Relaxed structures: Cs2O

The amount of N in Cs2O was varied, by putting it in place of one O atom in cells of 36, 21 and 12 atoms. In each cell the atoms and the lattice relaxed.

Cs2O (R-3m), relaxed in r2SCAN+D4 (VASP):
{"group": "R-3m", "cell": {"a": 4.193, "c": 19.884}, "sites": [["Cs", "6c", 0, 0, 0.2573], ["O", "3a", 0, 0, 0]]}

Cs2O (R-3m), relaxed in revPBE+D3(BJ) (CP2K):
{"group": "R-3m", "cell": {"a": 4.235, "c": 20.583}, "sites": [["Cs", "6c", 0, 0, 0.2589], ["O", "3a", 0, 0, 0]]}

N substituting for O in Cs2O (R-3m), 8.33% N, spin-polarized, relaxed in PBEsol (VASP):
{"group": "C2/m", "cell": {"a": 18.364, "b": 12.415, "c": 14.103, "beta": 129.48}, "sites": [["Cs", "4i", 0.0646, 0, 0.6742], ["Cs", "4i", 0.0663, 0.5, 0.1744], ["Cs", "4i", 0.1839, 0.5, 0.5763], ["Cs", "4i", 0.1977, 0, 0.0825], ["Cs", "8j", 0.0628, 0.3323, 0.6722], ["Cs", "8j", 0.0682, 0.1702, 0.1744], ["Cs", "8j", 0.1843, 0.1661, 0.5774], ["Cs", "8j", 0.185, 0.3335, 0.0749], ["N", "2a", 0, 0, 0], ["O", "2d", 0, 0.5, 0.5], ["O", "4g", 0, 0.335, 0], ["O", "4h", 0, 0.1657, 0.5], ["O", "4i", 0.2498, 0, 0.7523], ["O", "8j", 0.2472, 0.333, 0.7499]]}

N substituting for O in Cs2O (R-3m), 14.3% N, spin-polarized, relaxed in PBEsol (VASP):
{"group": "R-3", "cell": {"a": 11.011, "c": 20.926}, "sites": [["Cs", "6c", 0, 0, 0.2617], ["Cs", "18f", 0.0463, 0.2377, 0.4058], ["Cs", "18f", 0.0502, 0.2472, 0.9278], ["N", "3a", 0, 0, 0], ["O", "18f", 0.045, 0.2355, 0.6662]]}

N substituting for O in Cs2O (R-3m), 25% N, spin-polarized, relaxed in PBEsol (VASP) (doubtful):
{"group": "R-3m", "cell": {"a": 8.369, "c": 20.936}, "sites": [["Cs", "6c", 0, 0, 0.261], ["Cs", "18h", 0.0097, 0.5048, 0.2611], ["N", "3a", 0, 0, 0], ["O", "9e", 0, 0.5, 0]]}

N substituting for O in Cs2O (R-3m), 25% N, spin-polarized, relaxed in r2SCAN+D4 (VASP):
{"group": "R-3m", "cell": {"a": 8.503, "c": 19.906}, "sites": [["Cs", "6c", 0, 0, 0.2569], ["Cs", "18h", 0.0116, 0.5058, 0.2571], ["N", "3a", 0, 0, 0], ["O", "9e", 0, 0.5, 0]]}

N substituting for O in Cs2O (R-3m), 25% N, spin-polarized, relaxed in revPBE+D3(BJ) (CP2K):
{"group": "R-3m", "cell": {"a": 8.629, "c": 20.73}, "sites": [["Cs", "6c", 0, 0, 0.2585], ["Cs", "18h", 0.0097, 0.5049, 0.2598], ["N", "3a", 0, 0, 0], ["O", "9e", 0, 0.5, 0]]}
